Computed properties of K3AsS4 (I-42m)

K3AsS4 was modelled from Ag3AsS4 (I-42m) by replacing Ag by K.

How was it computed?
VASP relaxed the cell in r2SCAN, with PBE PAW potentials (S, K_sv, As), a 450 eV cutoff, Gaussian smearing of 0.1 eV. That geometry also served for G0W0@PBEsol (VASP). A copy was also relaxed with PBEsol (Quantum ESPRESSO).

Computing times, on virtual CPUs of a shared Intel Xeon server
Method | k-points | One run
r2SCAN (VASP) | 10×10×10 | not given
r2SCAN (GPAW) | 10×10×10 | 17 min on 8 CPUs
PBEsol (Quantum ESPRESSO) | 10×10×10 | not given
LAK (VASP) | 10×10×10 | not given
TASK (VASP) | 10×10×10 | not given
r2SCANh (VASP) | 5×5×5 | not given
HSE06 (VASP) | 5×5×5 | not given
G0W0@PBEsol (VASP) | 3×3×3 | not given
evGW@r2SCAN (VASP) | 3×3×3 | not given
One run is the wall time to compute the 8-atom cell from scratch, at fixed geometry with those k-points, plus any analysis of its bands, orbitals and charges, which differs between methods.

A machine-learned potential finds that this structure, once disturbed, distorts and gains at least 63 meV per atom. The G0W0@PBEsol gap is rough, as its basis and k-mesh aren't fully converged. The formation energy's elemental references include the S8 molecule.

Where are the atoms?
The crystal is tetragonal (I-42m). Its primitive cell in extended XYZ format, in Å:
8
Lattice="-3.4607 3.4607 5.9071 3.4607 -3.4607 5.9071 3.4607 3.4607 -5.9071" pbc="T T T"
S 1.269 -1.269 4.688
S 2.191 2.191 1.219
S -1.269 1.269 4.688
S 1.269 1.269 7.126
As 0 0 5.907
K 0 0 0
K 3.461 0 2.954
K 0 3.461 2.954

K has 4 S at 3.07 to 3.33 Å; As has 4 S at 2.17 Å.

What does the calculation predict?
Property | Method and value
Band gap (eV) | r2SCAN gives 2.64, G0W0@PBEsol gives 4.34, PBEsol gives 2.13
Formation energy (eV/atom) | r2SCAN gives −0.927, PBEsol gives −0.767
Volume per atom (Å³) | r2SCAN gives 35.37, PBEsol gives 34.74

In r2SCAN the gap is nearly direct; the valence edge is mainly S p; the conduction edge is mainly S p and As s. evGW@r2SCAN tends to overestimate gaps. The self-consistent evGW@r2SCAN in the program VASP gives a band gap of 5.42 eV.

What is known of its stability?
At 0 K, the machine-learned potential PET-OMAD-S finds a vibration that is very soft or unstable.